Relaxed structures: In4GaAs5

In In4GaAs5, every In atom was replaced by Al, Sc or Y. Each began in the structure of In4GaAs5, and the atoms and the lattice relaxed within its symmetry.

In4GaAs5 (Imm2), relaxed in OFR2 (VASP):
{"group": "Imm2", "cell": {"a": 4.232, "b": 21.191, "c": 5.99}, "sites": [["As", "2b", 0, 0.5, 0.2801], ["As", "4d", 0, 0.0939, 0.2422], ["As", "4d", 0, 0.3001, 0.2415], ["Ga", "2a", 0, 0, 0.0038], ["In", "4d", 0, 0.1971, 0.9978], ["In", "4d", 0, 0.4038, 0.0015]]}

In4GaAs5 (Imm2), relaxed in HISS+SOC (our DFT code):
{"group": "Imm2", "cell": {"a": 4.221, "b": 21.146, "c": 5.983}, "sites": [["As", "2b", 0, 0.5, 0.2778], ["As", "4d", 0, 0.0943, 0.2423], ["As", "4d", 0, 0.3002, 0.2426], ["Ga", "2a", 0, 0, 0.0036], ["In", "4d", 0, 0.1975, 0.9983], ["In", "4d", 0, 0.4034, 0.0011]]}

Al4GaAs5 (Imm2), relaxed in OFR2 (VASP):
{"group": "Imm2", "cell": {"a": 4.005, "b": 20.01, "c": 5.656}, "sites": [["Al", "4d", 0, 0.1999, 0.0004], ["Al", "4d", 0, 0.4002, 0], ["As", "2b", 0, 0.5, 0.7491], ["As", "4d", 0, 0.0999, 0.7499], ["As", "4d", 0, 0.3, 0.7504], ["Ga", "2a", 0, 0, 0.9995]]}

Al4GaAs5 (Imm2), relaxed in HISS+SOC (our DFT code):
{"group": "Imm2", "cell": {"a": 3.999, "b": 19.997, "c": 5.656}, "sites": [["Al", "4d", 0, 0.1999, 0.9996], ["Al", "4d", 0, 0.4001, 0.0001], ["As", "2b", 0, 0.5, 0.2506], ["As", "4d", 0, 0.0999, 0.2502], ["As", "4d", 0, 0.3, 0.2496], ["Ga", "2a", 0, 0, 0.0004]]}

Sc4GaAs5 (Imm2), relaxed in PBEsol (our DFT code):
{"group": "Imm2", "cell": {"a": 4.147, "b": 21.282, "c": 6.033}, "sites": [["As", "2b", 0, 0.5, 0.2696], ["As", "4d", 0, 0.0938, 0.2425], ["As", "4d", 0, 0.2991, 0.2417], ["Ga", "2a", 0, 0, 0.9986], ["Sc", "4d", 0, 0.1969, 0.0029], ["Sc", "4d", 0, 0.4014, 0.0038]]}

Sc4GaAs5 (Imm2), relaxed in OFR2 (VASP):
{"group": "Imm2", "cell": {"a": 4.16, "b": 21.277, "c": 6.034}, "sites": [["As", "2b", 0, 0.5, 0.7273], ["As", "4d", 0, 0.0939, 0.7576], ["As", "4d", 0, 0.2993, 0.7591], ["Ga", "2a", 0, 0, 0.9994], ["Sc", "4d", 0, 0.197, 0.9986], ["Sc", "4d", 0, 0.4019, 0.9964]]}

Sc4GaAs5 (Imm2), relaxed in HISS+SOC (our DFT code):
{"group": "Imm2", "cell": {"a": 4.195, "b": 21.387, "c": 6.061}, "sites": [["As", "2b", 0, 0.5, 0.2769], ["As", "4d", 0, 0.0939, 0.2418], ["As", "4d", 0, 0.2997, 0.2402], ["Ga", "2a", 0, 0, 0.0032], ["Sc", "4d", 0, 0.1972, 0.9997], ["Sc", "4d", 0, 0.4027, 0.0032]]}

Y4GaAs5 (Imm2), relaxed in PBEsol (our DFT code):
{"group": "Imm2", "cell": {"a": 4.311, "b": 22.858, "c": 6.19}, "sites": [["As", "2b", 0, 0.5, 0.291], ["As", "4d", 0, 0.0898, 0.2328], ["As", "4d", 0, 0.3, 0.229], ["Ga", "2a", 0, 0, 0.0062], ["Y", "4d", 0, 0.1953, 0.0057], ["Y", "4d", 0, 0.4047, 0.0089]]}

Y4GaAs5 (Imm2), relaxed in OFR2 (VASP):
{"group": "Imm2", "cell": {"a": 4.318, "b": 22.56, "c": 6.268}, "sites": [["As", "2b", 0, 0.5, 0.7067], ["As", "4d", 0, 0.0899, 0.7653], ["As", "4d", 0, 0.2999, 0.7691], ["Ga", "2a", 0, 0, 0.9934], ["Y", "4d", 0, 0.1953, 0.9976], ["Y", "4d", 0, 0.4049, 0.993]]}

Y4GaAs5 (Imm2), relaxed in HISS+SOC (our DFT code):
{"group": "Imm2", "cell": {"a": 4.369, "b": 22.643, "c": 6.326}, "sites": [["As", "2b", 0, 0.5, 0.2976], ["As", "4d", 0, 0.0898, 0.2349], ["As", "4d", 0, 0.3001, 0.2306], ["Ga", "2a", 0, 0, 0.0099], ["Y", "4d", 0, 0.1954, 0.9996], ["Y", "4d", 0, 0.4055, 0.0062]]}

Sc4GaAs5 (Imm2), held on the lattice of In4GaAs5, relaxed in r2SCAN (our DFT code):
{"group": "Imm2", "cell": {"a": 4.255, "b": 21.296, "c": 6.019}, "sites": [["As", "2b", 0, 0.5, 0.7257], ["As", "4d", 0, 0.0943, 0.7557], ["As", "4d", 0, 0.2995, 0.7569], ["Ga", "2a", 0, 0, 0.9986], ["Sc", "4d", 0, 0.1973, 0.0015], ["Sc", "4d", 0, 0.4021, 0.9987]]}

Sc4GaAs5 (Imm2), held on the lattice of In4GaAs5, relaxed in PBEsol (our DFT code):
{"group": "Imm2", "cell": {"a": 4.243, "b": 21.229, "c": 5.999}, "sites": [["As", "2b", 0, 0.5, 0.2708], ["As", "4d", 0, 0.0943, 0.2451], ["As", "4d", 0, 0.2992, 0.2445], ["Ga", "2a", 0, 0, 0.9986], ["Sc", "4d", 0, 0.1972, 0.9996], ["Sc", "4d", 0, 0.4013, 0.0011]]}

Sc4GaAs5 (Imm2), held on the lattice of In4GaAs5, relaxed in OFR2 (VASP):
{"group": "Imm2", "cell": {"a": 4.232, "b": 21.191, "c": 5.99}, "sites": [["As", "2b", 0, 0.5, 0.2734], ["As", "4d", 0, 0.0941, 0.2445], ["As", "4d", 0, 0.2994, 0.2434], ["Ga", "2a", 0, 0, 0], ["Sc", "4d", 0, 0.1971, 0.9991], ["Sc", "4d", 0, 0.4018, 0.0014]]}

Sc4GaAs5 (Imm2), held on the lattice of In4GaAs5, relaxed in HISS+SOC (our DFT code):
{"group": "Imm2", "cell": {"a": 4.221, "b": 21.146, "c": 5.982}, "sites": [["As", "2b", 0, 0.5, 0.7222], ["As", "4d", 0, 0.0939, 0.7566], ["As", "4d", 0, 0.2996, 0.7581], ["Ga", "2a", 0, 0, 0.9979], ["Sc", "4d", 0, 0.1971, 0.0019], ["Sc", "4d", 0, 0.4026, 0.9983]]}
